Relaxed structures: LaNiO2

In LaNiO2, one Ni atom in 8 was replaced by Mg, Ga or Pd. All runs used one cell of 32 atoms, in which the atoms and the lattice relaxed.

Mg substituting for Ni in LaNiO2 (P4/mmm), 1 in 8, spin-polarized, relaxed in r2SCAN:
{"group": "I4/mmm", "cell": {"a": 7.925, "c": 13.462}, "sites": [["La", "16m", 0.2455, 0.2455, 0.3743], ["Mg", "2a", 0, 0, 0], ["Ni", "2b", 0, 0, 0.5], ["Ni", "4c", 0, 0.5, 0], ["Ni", "4d", 0, 0.5, 0.25], ["Ni", "4e", 0, 0, 0.2417], ["O", "8i", 0, 0.2488, 0], ["O", "8j", 0, 0.2485, 0.5], ["O", "16n", 0, 0.2494, 0.249]]}

Mg substituting for Ni in LaNiO2 (P4/mmm), 1 in 8, spin-polarized, relaxed in PBEsol:
{"group": "I4/mmm", "cell": {"a": 7.827, "c": 13.358}, "sites": [["La", "16m", 0.2454, 0.2454, 0.1259], ["Mg", "2b", 0, 0, 0.5], ["Ni", "2a", 0, 0, 0], ["Ni", "4c", 0, 0.5, 0], ["Ni", "4d", 0, 0.5, 0.25], ["Ni", "4e", 0, 0, 0.2615], ["O", "8i", 0, 0.2461, 0], ["O", "8j", 0, 0.2524, 0.5], ["O", "16n", 0, 0.2498, 0.2517]]}

Mg substituting for Ni in LaNiO2 (P4/mmm), 1 in 8, spin-polarized, relaxed in HSE06:
{"group": "I4/mmm", "cell": {"a": 7.949, "c": 13.362}, "sites": [["La", "16m", 0.2453, 0.2453, 0.1258], ["Mg", "2b", 0, 0, 0.5], ["Ni", "2a", 0, 0, 0], ["Ni", "4c", 0, 0.5, 0], ["Ni", "4d", 0, 0.5, 0.25], ["Ni", "4e", 0, 0, 0.2562], ["O", "8i", 0, 0.2491, 0], ["O", "8j", 0, 0.2468, 0.5], ["O", "16n", 0, 0.2492, 0.2507]]}

Ga substituting for Ni in LaNiO2 (P4/mmm), 1 in 8, spin-polarized, relaxed in r2SCAN:
{"group": "I4mm", "cell": {"a": 7.911, "c": 13.531}, "sites": [["Ga", "2a", 0, 0, 0.5868], ["La", "8c", 0.2449, 0.2449, 0.995], ["La", "8c", 0.2469, 0.2469, 0.2477], ["Ni", "2a", 0, 0, 0.1192], ["Ni", "2a", 0, 0, 0.4008], ["Ni", "2a", 0, 0, 0.8749], ["Ni", "4b", 0, 0.5, 0.1214], ["Ni", "4b", 0, 0.5, 0.3754], ["O", "8d", 0, 0.2444, 0.6302], ["O", "8d", 0, 0.2488, 0.8727], ["O", "8d", 0, 0.2505, 0.1206], ["O", "8d", 0, 0.2515, 0.3701]]}

Ga substituting for Ni in LaNiO2 (P4/mmm), 1 in 8, spin-polarized, relaxed in PBEsol:
{"group": "I4mm", "cell": {"a": 7.814, "c": 13.424}, "sites": [["Ga", "2a", 0, 0, 0.5863], ["La", "8c", 0.2452, 0.2452, 0.9951], ["La", "8c", 0.2467, 0.2467, 0.2476], ["Ni", "2a", 0, 0, 0.1192], ["Ni", "2a", 0, 0, 0.4037], ["Ni", "2a", 0, 0, 0.8729], ["Ni", "4b", 0, 0.5, 0.1225], ["Ni", "4b", 0, 0.5, 0.3749], ["O", "8d", 0, 0.2483, 0.1208], ["O", "8d", 0, 0.2489, 0.872], ["O", "8d", 0, 0.2494, 0.6297], ["O", "8d", 0, 0.2531, 0.3705]]}

Ga substituting for Ni in LaNiO2 (P4/mmm), 1 in 8, spin-polarized, relaxed in HSE06:
{"group": "I4mm", "cell": {"a": 7.934, "c": 13.438}, "sites": [["Ga", "2a", 0, 0, 0.5881], ["La", "8c", 0.2448, 0.2448, 0.9947], ["La", "8c", 0.2465, 0.2465, 0.2476], ["Ni", "2a", 0, 0, 0.1214], ["Ni", "2a", 0, 0, 0.3937], ["Ni", "2a", 0, 0, 0.8749], ["Ni", "4b", 0, 0.5, 0.122], ["Ni", "4b", 0, 0.5, 0.3747], ["O", "8d", 0, 0.2424, 0.631], ["O", "8d", 0, 0.2489, 0.874], ["O", "8d", 0, 0.2513, 0.1199], ["O", "8d", 0, 0.2516, 0.3698]]}

Pd substituting for Ni in LaNiO2 (P4/mmm), 1 in 8, spin-polarized, relaxed in r2SCAN:
{"group": "I4/mmm", "cell": {"a": 7.962, "c": 13.415}, "sites": [["La", "16m", 0.2475, 0.2475, 0.3745], ["Ni", "2b", 0, 0, 0.5], ["Ni", "4c", 0, 0.5, 0], ["Ni", "4d", 0, 0.5, 0.25], ["Ni", "4e", 0, 0, 0.2507], ["O", "8i", 0, 0.2608, 0], ["O", "8j", 0, 0.2492, 0.5], ["O", "16n", 0, 0.2499, 0.2499], ["Pd", "2a", 0, 0, 0]]}

Pd substituting for Ni in LaNiO2 (P4/mmm), 1 in 8, spin-polarized, relaxed in PBEsol:
{"group": "I4/mmm", "cell": {"a": 7.856, "c": 13.332}, "sites": [["La", "16m", 0.2481, 0.2481, 0.3743], ["Ni", "2b", 0, 0, 0.5], ["Ni", "4c", 0, 0.5, 0], ["Ni", "4d", 0, 0.5, 0.25], ["Ni", "4e", 0, 0, 0.2499], ["O", "8i", 0, 0.2626, 0], ["O", "8j", 0, 0.2501, 0.5], ["O", "16n", 0, 0.2501, 0.2496], ["Pd", "2a", 0, 0, 0]]}

Pd substituting for Ni in LaNiO2 (P4/mmm), 1 in 8, spin-polarized, relaxed in HSE06:
{"group": "I4/mmm", "cell": {"a": 8.004, "c": 13.285}, "sites": [["La", "16m", 0.2477, 0.2477, 0.3748], ["Ni", "2b", 0, 0, 0.5], ["Ni", "4c", 0, 0.5, 0], ["Ni", "4d", 0, 0.5, 0.25], ["Ni", "4e", 0, 0, 0.2504], ["O", "8i", 0, 0.2614, 0], ["O", "8j", 0, 0.2483, 0.5], ["O", "16n", 0, 0.2499, 0.2503], ["Pd", "2a", 0, 0, 0]]}
